Relaxed structures: SrPtIn2

Films of SrPtIn2 with (001) faces were cut to different thicknesses. Each has the bulk's composition, and bare surfaces. Indices refer to the conventional cell of the ordered crystal (Cmcm). The in-plane lattice was held at the bulk's, and all atoms relaxed.

SrPtIn2 (Cmcm), relaxed in PBE (VASP):
{"group": "Cmcm", "cell": {"a": 4.536, "b": 11.09, "c": 8.017}, "sites": [["In", "8f", 0, 0.3483, 0.5538], ["Pt", "4c", 0, 0.2203, 0.25], ["Sr", "4c", 0, 0.0616, 0.75]]}

The (001) surface of SrPtIn2 (Cmcm), 4.0 Å film, relaxed in PBE (VASP):
4
Lattice="4.5361 0 0 -2.2681 5.5454 0 0 0 16.1458" pbc="T T F"
In 2.268 1.749 6.499
Pt 0 2.331 8.073
Sr 2.268 4.841 8.073
In 2.268 1.749 9.646

The (001) surface of SrPtIn2 (Cmcm), 8.0 Å film, relaxed in PBE (VASP):
8
Lattice="4.5361 0 0 -2.2681 5.5454 0 0 0 20.1543" pbc="T T F"
In 2.268 1.795 6.589
Sr 2.268 4.902 7.936
Pt 0 2.473 8.041
In 2.268 1.658 9.729
In 0 3.888 10.426
Pt 2.268 3.072 12.114
Sr 0 0.644 12.218
In 0 3.75 13.566

The (001) surface of SrPtIn2 (Cmcm), 12.0 Å film, relaxed in PBE (VASP):
12
Lattice="4.5361 0 0 -2.2681 5.5454 0 0 0 24.1627" pbc="T T F"
In 2.268 1.733 6.526
Sr 2.268 4.848 7.935
Pt 0 2.412 8.052
In 2.268 1.704 9.658
In 0 3.871 10.482
Sr 0 0.651 12.081
Pt 2.268 3.064 12.081
In 0 3.871 13.681
In 2.268 1.704 14.505
Pt 0 2.412 16.111
Sr 2.268 4.848 16.228
In 2.268 1.733 17.637

The (001) surface of SrPtIn2 (Cmcm), 16.0 Å film, relaxed in PBE (VASP):
16
Lattice="4.5361 0 0 -2.2681 5.5454 0 0 0 28.1712" pbc="T T F"
In 2.268 1.738 6.524
Sr 2.268 4.849 7.929
Pt 0 2.409 8.06
In 2.268 1.697 9.661
In 0 3.874 10.48
Sr 0 0.671 12.101
Pt 2.268 3.094 12.078
In 0 3.86 13.655
In 2.268 1.686 14.516
Pt 0 2.452 16.093
Sr 2.268 4.875 16.07
In 2.268 1.672 17.692
In 0 3.849 18.51
Pt 2.268 3.137 20.111
Sr 0 0.697 20.242
In 0 3.807 21.647
